Relaxed structures: MgScGaSnN4

Biaxial strain was applied to MgScGaSnN4 in the (100) plane. Positive strain is tensile. Indices refer to the conventional cell of the ordered crystal (Pm). The atoms and the rest of the lattice relaxed, so that the only stress is the imposed one.

MgScGaSnN4 (Pm), +1.2% biaxial strain in the (100) plane, relaxed in PBEsol:
{"group": "Pm", "cell": {"a": 5.293, "b": 3.41, "c": 5.974, "beta": 90.19}, "sites": [["Ga", "1a", 0.5015, 0, 0.3388], ["Mg", "1b", 0.9954, 0.5, 0.4902], ["N", "1a", 0.3886, 0, 0.0118], ["N", "1a", 0.8677, 0, 0.3329], ["N", "1b", 0.395, 0.5, 0.4876], ["N", "1b", 0.8877, 0.5, 0.8328], ["Sc", "1b", 0.4871, 0.5, 0.824], ["Sn", "1a", 0.9938, 0, 0.0153]]}

MgScGaSnN4 (Pm), +2.4% biaxial strain in the (100) plane, relaxed in PBEsol:
{"group": "Pm", "cell": {"a": 5.218, "b": 3.45, "c": 6.045, "beta": 90.19}, "sites": [["Ga", "1a", 0.4997, 0, 0.3392], ["Mg", "1b", 0.9918, 0.5, 0.4892], ["N", "1a", 0.3921, 0, 0.012], ["N", "1a", 0.871, 0, 0.3318], ["N", "1b", 0.3982, 0.5, 0.4884], ["N", "1b", 0.8906, 0.5, 0.8334], ["Sc", "1b", 0.4827, 0.5, 0.8242], ["Sn", "1a", 0.9908, 0, 0.0152]]}

MgScGaSnN4 (Pm), +3.6% biaxial strain in the (100) plane, relaxed in PBEsol:
{"group": "Pm", "cell": {"a": 5.128, "b": 3.491, "c": 6.116, "beta": 90.19}, "sites": [["Ga", "1a", 0.4973, 0, 0.3396], ["Mg", "1b", 0.9873, 0.5, 0.4883], ["N", "1a", 0.3963, 0, 0.0121], ["N", "1a", 0.875, 0, 0.3308], ["N", "1b", 0.4019, 0.5, 0.4892], ["N", "1b", 0.8945, 0.5, 0.8341], ["Sc", "1b", 0.4775, 0.5, 0.8242], ["Sn", "1a", 0.987, 0, 0.0151]]}

MgScGaSnN4 (Pm), +3.6% biaxial strain in the (100) plane, other dimensions held, relaxed in PBEsol:
{"group": "Pm", "cell": {"a": 5.36, "b": 3.491, "c": 6.116, "beta": 90.19}, "sites": [["Ga", "1a", 0.5029, 0, 0.3382], ["Mg", "1b", 0.9944, 0.5, 0.4887], ["N", "1a", 0.3871, 0, 0.0104], ["N", "1a", 0.8683, 0, 0.3298], ["N", "1b", 0.3985, 0.5, 0.4895], ["N", "1b", 0.8863, 0.5, 0.8361], ["Sc", "1b", 0.4861, 0.5, 0.8252], ["Sn", "1a", 0.9931, 0, 0.0153]]}
